Cubic InNiF3 from first principles

This crystal was modelled from TlPdF3 (Pm-3m) by replacing Pd by Ni, then replacing Tl by In.

Method
The geometry is from HSE06 (our DFT code, 420 eV cutoff) under symmetry constraints. Values from r2SCAN (our DFT code) and PBEsol+U (our DFT code; an effective U of 5.3 eV on Ni d (orthogonalised atomic orbitals)) follow a separate relaxation.

Computing times, on virtual CPUs of a shared Intel Xeon server
Method | k-points | One run
HSE06 (our DFT code) | 6×6×6 | 47 s on 8 CPUs
HSE06 (VASP) | 3×3×3 | not given
r2SCAN (our DFT code) | 6×6×6 | 49 s on 1 CPU
PBEsol+U (our DFT code) | 6×6×6 | 21 s on 1 CPU
v2-sregTM (VASP) | 6×6×6 | not given
mBJ (VASP) | 6×6×6 | not given
r2SCAN0 (our DFT code) | 3×3×3 | 46 s on 2 CPUs
PBEsol+DMFT (w2dynamics) | 16×16×16 | not given
One run is the wall time to compute the 10-atom cell from scratch, at fixed geometry with those k-points, plus any analysis of its bands, orbitals and charges, which differs between methods. Semilocal runs correct the energies, forces and stresses of HSE06 (VASP) for a coarse k-mesh, and a single run's time leaves them out. DMFT's k-points and times are for primitive cells, which can have fewer atoms, and one run covers its bands and all the iterations of its loop.

Bulk InNiF3 was computed with one antiparallel order, which can lower its symmetry. At its relaxed geometry under PBEsol, the parallel order ends about 220 meV per magnetic atom higher, and no other order was tried.

Properties
Property | HSE06 | r2SCAN | PBEsol+U
Band gap (eV) | 3.07 | 1.65 | 1.79
Formation energy (eV/atom) | −2.098 | −2.028 | n/a
Volume per atom (Å³) | 13.88 | 13.51 | 13.48
Harmonic-mean electron mass (m_e) | 0.640 | 1.162 | 0.783

In HSE06 the gap is direct. Local-orbital LDA in the program CP2K disagrees on the band gap, giving 0.29 eV. PBEsol in the program VASP disagrees on the band gap, giving 0.37 eV. The Bethe-Salpeter method HSE06+BSE in the program VASP has no result, as its attraction between an electron and a hole came out nearly as large as the gap, or larger. Dynamical mean-field theory (PBEsol+DMFT in w2dynamics; U = 8.9 eV and J = 0.93 eV on Ni d; a static U of 12 eV on F p) describes the paramagnet at 600 K. Such results depend on U and J, and a gap is typically 0.6 eV off. The paramagnet is an insulator, whose states are 2% Ni d just below the gap and 6% just above. It has a gap of about 3.5 eV and unscreened d moments of up to 1.9 μB.

Stability
At 0 K, PBEsol+U finds no imaginary vibration at the zone centre.

Structure
The crystal is cubic (Pm-3m). Its 10-atom cell in extended XYZ format, in Å:
10
Lattice="0 0 -5.811 -5.811 0 0 -2.9055 4.109 -2.9055" pbc="T T T"
F -4.358 2.055 -1.453
F -1.453 2.055 -1.453
F 0 0 -2.906
F -1.453 2.055 -4.358
F -4.358 2.055 -4.358
F -2.906 0 0
Ni -2.906 2.055 -5.811
Ni -5.811 2.055 -2.906
In 0 0 0
In -2.906 0 -2.906